Relaxed structures: Ba3In2O5Cl2

In Ba3In2O5Cl2, one Cl atom in 4 was replaced by S or I. All runs used one cell of 24 atoms, in which the atoms and the lattice relaxed.

S substituting for Cl in Ba3In2O5Cl2 (I4/mmm), 1 in 4, spin-polarized, relaxed in r2SCAN:
24
Lattice="4.2631 4.2631 0 4.2628 -4.2628 0 2.1315 2.1315 -12.4638" pbc="T T T"
O 4.263 4.263 -12.451
In 4.263 0 -10.443
In 4.263 4.263 -10.401
O 6.39 0.002 -10.135
O 4.265 2.127 -10.135
O 8.524 2.136 -10.135
O 6.399 4.261 -10.135
Ba 2.132 2.132 -8.461
Ba 6.394 2.132 -8.429
Cl 4.263 0 -7.364
Cl 4.263 4.263 -7.378
Cl 2.132 2.132 -5.113
S 6.394 2.132 -4.927
Ba 4.263 0 -4.055
Ba 4.263 4.263 -4.056
O 4.286 -2.133 -2.285
O 2.13 0.024 -2.285
O 6.396 -0.023 -2.285
O 4.24 2.133 -2.285
In 6.394 2.132 -2.153
In 2.132 2.132 -2.05
O 6.394 2.132 -0.053
Ba 4.263 4.263 -0.051
Ba 4.263 0 -0.037

S substituting for Cl in Ba3In2O5Cl2 (I4/mmm), 1 in 4, spin-polarized, relaxed in PBEsol:
24
Lattice="4.2413 4.2413 0 4.2409 -4.2409 0 2.1206 2.1206 -12.2923" pbc="T T T"
O 4.241 4.241 -12.279
In 4.241 0 -10.276
In 4.241 4.241 -10.231
O 6.357 0.004 -9.964
O 4.245 2.116 -9.964
O 8.479 2.125 -9.964
O 6.366 4.238 -9.964
Ba 2.121 2.121 -8.326
Ba 6.362 2.121 -8.289
Cl 4.241 0 -7.252
Cl 4.241 4.241 -7.265
Cl 2.121 2.121 -5.047
S 6.362 2.121 -4.878
Ba 4.241 0 -4.017
Ba 4.241 4.241 -4.02
O 4.264 -2.123 -2.278
O 2.118 0.023 -2.278
O 6.364 -0.023 -2.278
O 4.218 2.123 -2.278
In 6.362 2.121 -2.154
In 2.121 2.121 -2.049
O 6.362 2.121 -0.056
Ba 4.241 4.241 -0.067
Ba 4.241 0 -0.041

S substituting for Cl in Ba3In2O5Cl2 (I4/mmm), 1 in 4, spin-polarized, relaxed in r2SCAN+D3(BJ)-ATM:
24
Lattice="4.2531 4.2531 0 4.2529 -4.2529 0 2.1266 2.1266 -12.3902" pbc="T T T"
O 4.253 4.253 -12.377
In 4.253 0 -10.373
In 4.253 4.253 -10.33
O 6.375 0.002 -10.068
O 4.255 2.123 -10.068
O 8.504 2.131 -10.068
O 6.384 4.251 -10.068
Ba 2.127 2.127 -8.398
Ba 6.38 2.127 -8.361
Cl 4.253 0 -7.314
Cl 4.253 4.253 -7.326
Cl 2.127 2.127 -5.091
S 6.38 2.127 -4.92
Ba 4.253 0 -4.041
Ba 4.253 4.253 -4.043
O 4.276 -2.128 -2.277
O 2.125 0.023 -2.277
O 6.381 -0.023 -2.277
O 4.23 2.128 -2.277
In 6.38 2.127 -2.149
In 2.127 2.127 -2.047
O 6.38 2.127 -0.052
Ba 4.253 4.253 -0.053
Ba 4.253 0 -0.035

I substituting for Cl in Ba3In2O5Cl2 (I4/mmm), 1 in 4, relaxed in r2SCAN:
24
Lattice="4.2598 4.2598 0 4.2598 -4.2598 0 2.1299 2.1299 -13.4732" pbc="T T T"
O 4.26 0 -13.426
Ba 2.13 2.13 -13.38
Ba 6.39 2.13 -13.405
O 4.26 4.26 -13.449
In 4.26 0 -11.353
In 4.26 4.26 -11.368
O 6.391 -0.006 -11.123
O 4.253 2.131 -11.123
O 8.526 2.129 -11.123
O 6.389 4.266 -11.123
Ba 2.13 2.13 -9.4
Ba 6.39 2.13 -9.427
Cl 4.26 0 -8.361
Cl 4.26 4.26 -8.357
I 6.39 2.13 -5.763
Cl 2.13 2.13 -5.129
Ba 4.26 0 -3.98
Ba 4.26 4.26 -3.975
O 4.253 -2.128 -2.327
O 2.132 -0.007 -2.327
O 6.388 0.007 -2.327
O 4.267 2.128 -2.327
In 2.13 2.13 -2.044
In 6.39 2.13 -2.006

I substituting for Cl in Ba3In2O5Cl2 (I4/mmm), 1 in 4, relaxed in PBEsol:
24
Lattice="4.2412 4.2412 0 4.2411 -4.2411 0 2.1206 2.1206 -13.2221" pbc="T T T"
O 4.241 0 -13.177
Ba 6.362 2.121 -13.167
O 4.241 4.241 -13.2
Ba 2.121 2.121 -13.121
In 4.241 0 -11.107
In 4.241 4.241 -11.122
O 6.363 -0.01 -10.881
O 4.232 2.122 -10.881
O 8.492 2.119 -10.881
O 6.361 4.251 -10.881
Ba 2.121 2.121 -9.186
Ba 6.362 2.121 -9.226
Cl 4.241 0 -8.174
Cl 4.241 4.241 -8.168
I 6.362 2.121 -5.653
Cl 2.121 2.121 -5.057
Ba 4.241 0 -3.944
Ba 4.241 4.241 -3.935
O 4.234 -2.116 -2.323
O 2.125 -0.007 -2.323
O 6.358 0.007 -2.323
O 4.248 2.117 -2.323
In 2.121 2.121 -2.045
In 6.362 2.121 -2.008

I substituting for Cl in Ba3In2O5Cl2 (I4/mmm), 1 in 4, relaxed in r2SCAN+D3(BJ)-ATM:
24
Lattice="4.2538 4.2538 0 4.2532 -4.2532 0 2.1269 2.1269 -13.1948" pbc="T T T"
O 4.254 0 -13.154
O 4.254 4.254 -13.17
Ba 2.127 2.127 -13.091
Ba 6.38 2.127 -13.148
In 4.254 0 -11.084
In 4.254 4.254 -11.096
O 6.381 -0.01 -10.855
O 4.243 2.128 -10.855
O 8.518 2.127 -10.855
O 6.38 4.265 -10.855
Ba 6.38 2.127 -9.191
Ba 2.127 2.127 -9.114
Cl 4.254 0 -8.094
Cl 4.254 4.254 -8.093
I 6.38 2.127 -5.654
Cl 2.127 2.127 -5.156
Ba 4.254 0 -3.974
Ba 4.254 4.254 -3.961
O 4.249 -2.122 -2.32
O 2.131 -0.005 -2.32
O 6.376 0.005 -2.32
O 4.258 2.122 -2.32
In 2.127 2.127 -2.038
In 6.38 2.127 -2.01
